Crystal record: MgRh2 (P63/mmc)

The starting structure is a calculated one from the Alexandria database (agm002161096).

How was it computed?
r2SCAN: meta-GGA DFT (our DFT code), gave the structure
HSE06: hybrid DFT (our DFT code), at the r2SCAN geometry
PBEsol: plane-wave DFT (our DFT code), relaxed for itself
PET-OMAD-S: machine-learned potential, relaxed for itself

Computing times, on virtual CPUs of a shared AMD EPYC server
Method | k-points | One run
r2SCAN (our DFT code) | 7×7×4 | 49 s on 1 CPU
r2SCAN (VASP) | 7×7×4 | not given
PBEsol (our DFT code) | 7×7×4 | 24 s on 1 CPU
r2SCAN+rVV10 (our DFT code) | 7×7×4 | 31 s on 1 CPU
HSE06 (our DFT code) | 7×7×4 | 41 s on 8 CPUs
HSE12 (our DFT code) | 7×7×4 | 56 s on 8 CPUs
PET-OMAD-S | n/a | under 1 s on 1 CPU
One run is the wall time to compute the 12-atom cell from scratch, at fixed geometry with those k-points, plus any analysis of its bands, orbitals and charges, which differs between methods.

HSE06 tends to make a metal's bands too wide and its moments too large, so a GGA is often nearer to measurement. The density of states is a broadened average over interpolated bands, and can be 20% or more from the value at the Fermi level itself.

What does the calculation predict?
Formation energy (eV/atom): r2SCAN gives −0.312, PBEsol gives −0.261, PET-OMAD-S gives −0.261
Volume per atom (Å³): r2SCAN gives 15.70, PBEsol gives 15.52, PET-OMAD-S gives 15.50
Bulk modulus (GPa): PBEsol gives 172, PET-OMAD-S gives 172
Density of states within 0.4 eV of E_F (states/eV per atom): r2SCAN gives 0.74, HSE06 gives 0.50, PBEsol gives 0.81
Shear modulus (GPa): PBEsol gives 59, PET-OMAD-S gives 53
Debye temperature from elasticity (K): PBEsol gives 360, PET-OMAD-S gives 342
Highest phonon at Γ (cm⁻¹): PBEsol gives 335, PET-OMAD-S gives 330

It has no band gap in r2SCAN, and the states at the Fermi level are mainly Rh d. It has none in HSE06 or HSE12 either.

What is known of its stability?
At 0 K, PBEsol finds no imaginary vibration at the zone centre.

Where are the atoms?
The crystal is hexagonal, P63/mmc (No. 194), with a = 5.100 Å, c = 8.361 Å. Its sites are Mg 4f (1/3, 2/3, 0.069); Rh 2a (0, 0, 0), 6h (0.3428, 0.1714, 1/4).